Relaxed structures: NiWO4

Films of NiWO4 with (001) faces were cut to different thicknesses. Each has the bulk's composition, and bare surfaces. The in-plane lattice was held at the bulk's, and all atoms relaxed.

NiWO4 (P2/c), spin-polarized, relaxed in PBE (GPAW):
{"group": "P2/c", "cell": {"a": 4.61, "b": 5.708, "c": 4.951, "beta": 90.08}, "sites": [["Ni", "2f", 0.5, 0.3456, 0.75], ["O", "4g", 0.2205, 0.1099, 0.9304], ["O", "4g", 0.2597, 0.377, 0.4044], ["W", "2e", 0, 0.1778, 0.25]]}

The (001) surface of NiWO4 (P2/c), 5.0 Å film, spin-polarized, relaxed in PBE (GPAW):
12
Lattice="5.7085 0 0 0 4.6101 0 0 0 17.2677" pbc="T T F"
O 0.039 3.688 6.5
O 2.816 3.689 6.501
W 4.282 4.166 7.404
Ni 1.427 2.809 7.507
O 4.282 1.331 7.743
O 1.427 1.045 8.175
O 4.282 3.555 9.092
O 1.427 3.269 9.525
Ni 4.281 1.791 9.761
W 1.427 0.434 9.863
O 2.893 0.911 10.767
O 5.669 0.912 10.768

The (001) surface of NiWO4 (P2/c), 7.4 Å film, spin-polarized, relaxed in PBE (GPAW):
18
Lattice="5.7085 0 0 0 4.6101 0 0 0 19.7498" pbc="T T F"
O 5.636 0.109 6.044
O 3.253 3.519 6.636
W 4.584 4.462 7.382
Ni 2.086 2.285 7.581
O 3.743 1.352 8.033
O 0.806 1.04 8.35
O 5.277 3.539 8.905
O 2.396 3.437 9.155
Ni 3.967 2.298 9.875
W 1.181 4.603 9.875
O 2.396 1.158 10.595
O 5.277 1.056 10.845
O 0.806 3.555 11.4
O 3.743 3.243 11.717
Ni 2.086 2.31 12.168
W 4.584 0.134 12.368
O 3.253 1.077 13.113
O 5.636 4.487 13.706

The (001) surface of NiWO4 (P2/c), 9.9 Å film, spin-polarized, relaxed in PBE (GPAW):
24
Lattice="5.7085 0 0 0 4.6101 0 0 0 22.2319" pbc="T T F"
O 5.431 0.106 6.079
O 2.98 3.571 6.531
W 4.309 4.451 7.354
Ni 1.895 2.387 7.548
O 3.54 1.387 7.997
O 0.699 1.125 8.337
O 5.048 3.56 8.839
O 2.143 3.488 9.163
Ni 3.729 2.298 9.849
W 0.96 0.151 9.851
O 5.073 0.977 10.721
O 2.164 1.223 10.661
O 0.635 3.614 11.511
O 3.545 3.367 11.571
Ni 1.98 2.292 12.383
W 4.748 4.44 12.38
O 3.565 1.102 13.069
O 0.661 1.03 13.393
O 5.01 3.465 13.895
O 2.168 3.203 14.235
Ni 3.813 2.203 14.684
W 1.4 0.139 14.878
O 2.728 1.019 15.701
O 0.277 4.485 16.153
